Relaxed structures: Ba2CoAuN

Biaxial strain was applied to Ba2CoAuN in the (001) plane. Positive strain is tensile. Indices refer to the conventional cell of the ordered crystal (P4/mmm). The atoms and the rest of the lattice relaxed, so that the only stress is the imposed one.

Ba2CoAuN (P4/mmm), relaxed in PBEsol (VASP):
{"group": "P4/mmm", "cell": {"a": 5.653, "c": 3.512}, "sites": [["Au", "1c", 0.5, 0.5, 0], ["Ba", "2e", 0, 0.5, 0.5], ["Co", "1a", 0, 0, 0], ["N", "1b", 0, 0, 0.5]]}

Ba2CoAuN (P4/mmm), -1% biaxial strain in the (001) plane, relaxed in r2SCAN (VASP):
{"group": "P4/mmm", "cell": {"a": 5.689, "c": 3.546}, "sites": [["Au", "1c", 0.5, 0.5, 0], ["Ba", "2e", 0, 0.5, 0.5], ["Co", "1a", 0, 0, 0], ["N", "1b", 0, 0, 0.5]]}

Ba2CoAuN (P4/mmm), -1% biaxial strain in the (001) plane, relaxed in PBEsol (VASP):
{"group": "P4/mmm", "cell": {"a": 5.597, "c": 3.52}, "sites": [["Au", "1c", 0.5, 0.5, 0], ["Ba", "2e", 0, 0.5, 0.5], ["Co", "1a", 0, 0, 0], ["N", "1b", 0, 0, 0.5]]}

Ba2CoAuN (P4/mmm), -0.5% biaxial strain in the (001) plane, relaxed in r2SCAN (VASP):
{"group": "P4/mmm", "cell": {"a": 5.718, "c": 3.541}, "sites": [["Au", "1c", 0.5, 0.5, 0], ["Ba", "2e", 0, 0.5, 0.5], ["Co", "1a", 0, 0, 0], ["N", "1b", 0, 0, 0.5]]}

Ba2CoAuN (P4/mmm), -0.5% biaxial strain in the (001) plane, relaxed in PBEsol (VASP):
{"group": "P4/mmm", "cell": {"a": 5.625, "c": 3.516}, "sites": [["Au", "1c", 0.5, 0.5, 0], ["Ba", "2e", 0, 0.5, 0.5], ["Co", "1a", 0, 0, 0], ["N", "1b", 0, 0, 0.5]]}

Ba2CoAuN (P4/mmm), +0.5% biaxial strain in the (001) plane, relaxed in r2SCAN (VASP):
{"group": "P4/mmm", "cell": {"a": 5.776, "c": 3.533}, "sites": [["Au", "1c", 0.5, 0.5, 0], ["Ba", "2e", 0, 0.5, 0.5], ["Co", "1a", 0, 0, 0], ["N", "1b", 0, 0, 0.5]]}

Ba2CoAuN (P4/mmm), +0.5% biaxial strain in the (001) plane, relaxed in PBEsol (VASP):
{"group": "P4/mmm", "cell": {"a": 5.681, "c": 3.508}, "sites": [["Au", "1c", 0.5, 0.5, 0], ["Ba", "2e", 0, 0.5, 0.5], ["Co", "1a", 0, 0, 0], ["N", "1b", 0, 0, 0.5]]}

Ba2CoAuN (P4/mmm), +1% biaxial strain in the (001) plane, relaxed in r2SCAN (VASP):
{"group": "P4/mmm", "cell": {"a": 5.804, "c": 3.53}, "sites": [["Au", "1c", 0.5, 0.5, 0], ["Ba", "2e", 0, 0.5, 0.5], ["Co", "1a", 0, 0, 0], ["N", "1b", 0, 0, 0.5]]}

Ba2CoAuN (P4/mmm), +1% biaxial strain in the (001) plane, relaxed in PBEsol (VASP):
{"group": "P4/mmm", "cell": {"a": 5.71, "c": 3.504}, "sites": [["Au", "1c", 0.5, 0.5, 0], ["Ba", "2e", 0, 0.5, 0.5], ["Co", "1a", 0, 0, 0], ["N", "1b", 0, 0, 0.5]]}

Ba2CoAuN (P4/mmm), +1% biaxial strain in the (001) plane, other dimensions held, relaxed in r2SCAN (VASP):
{"group": "P4/mmm", "cell": {"a": 5.804, "c": 3.537}, "sites": [["Au", "1c", 0.5, 0.5, 0], ["Ba", "2e", 0, 0.5, 0.5], ["Co", "1a", 0, 0, 0], ["N", "1b", 0, 0, 0.5]]}

Ba2CoAuN (P4/mmm), +1% biaxial strain in the (001) plane, other dimensions held, relaxed in PBEsol (VASP):
{"group": "P4/mmm", "cell": {"a": 5.71, "c": 3.512}, "sites": [["Au", "1c", 0.5, 0.5, 0], ["Ba", "2e", 0, 0.5, 0.5], ["Co", "1a", 0, 0, 0], ["N", "1b", 0, 0, 0.5]]}
